Hexagonal TiRuGe from first principles

TiRuGe was modelled from TiPdGe (P-62m) by replacing Pd by Ru.

r2SCAN: meta-GGA DFT (our DFT code), gave the structure
HSE06: hybrid DFT (our DFT code), at the r2SCAN geometry
PBEsol: plane-wave DFT (our DFT code), relaxed for itself
MACE-MPA-0: machine-learned potential, relaxed for itself

Computing times, on virtual CPUs of a shared AMD EPYC server
Method | k-points | One run
r2SCAN (our DFT code) | 5×5×8 | 41 s on 1 CPU
r2SCAN (GPAW) | 5×5×8 | not given
PBEsol (our DFT code) | 5×5×8 | 22 s on 1 CPU
r2SCAN+rVV10 (our DFT code) | 5×5×8 | 22 s on 1 CPU
HSE06 (our DFT code) | 5×5×8 | 77 s on 4 CPUs
MACE-MPA-0 | n/a | under 1 s on 1 CPU
One run is the wall time to compute the 9-atom cell from scratch, at fixed geometry with those k-points, plus any analysis of its bands, orbitals and charges, which differs between methods.

A machine-learned potential finds that this structure, once disturbed, distorts and gains at least 40 meV per atom. HSE06 tends to make a metal's bands too wide and its moments too large, so a GGA is often nearer to measurement. The density of states is a broadened average over interpolated bands, and can be 20% or more from the value at the Fermi level itself.

Property | r2SCAN | HSE06 | PBEsol | MACE-MPA-0
Formation energy (eV/atom) | −0.678 | n/a | −0.667 | −0.638
Volume per atom (Å³) | 14.93 | n/a | 14.68 | 15.08
Bulk modulus (GPa) | n/a | n/a | 203 | 182
Density of states at E_F (states/eV per atom) | 0.56 | 0.42 | 0.64 | n/a
Shear modulus (GPa) | n/a | n/a | 83 | 59
Debye temperature from elasticity (K) | n/a | n/a | 430 | 367

It has no band gap in r2SCAN, and the states at the Fermi level are mainly Ti d and Ru d. It has none in HSE06 either.

At 0 K, MACE-MPA-0 finds a vibration that is very soft or unstable.

The crystal is hexagonal (P-62m). Its primitive cell in extended XYZ format, in Å:
9
Lattice="6.5575 0 0 -3.2788 5.679 0 0 0 3.6072" pbc="T T T"
Ti 2.739 0 0
Ti 1.909 3.307 0
Ti -1.369 2.372 0
Ge 0 0 0
Ge 0 3.786 1.804
Ge 3.279 1.893 1.804
Ru 4.912 0 1.804
Ru 0.823 1.425 1.804
Ru -2.456 4.254 1.804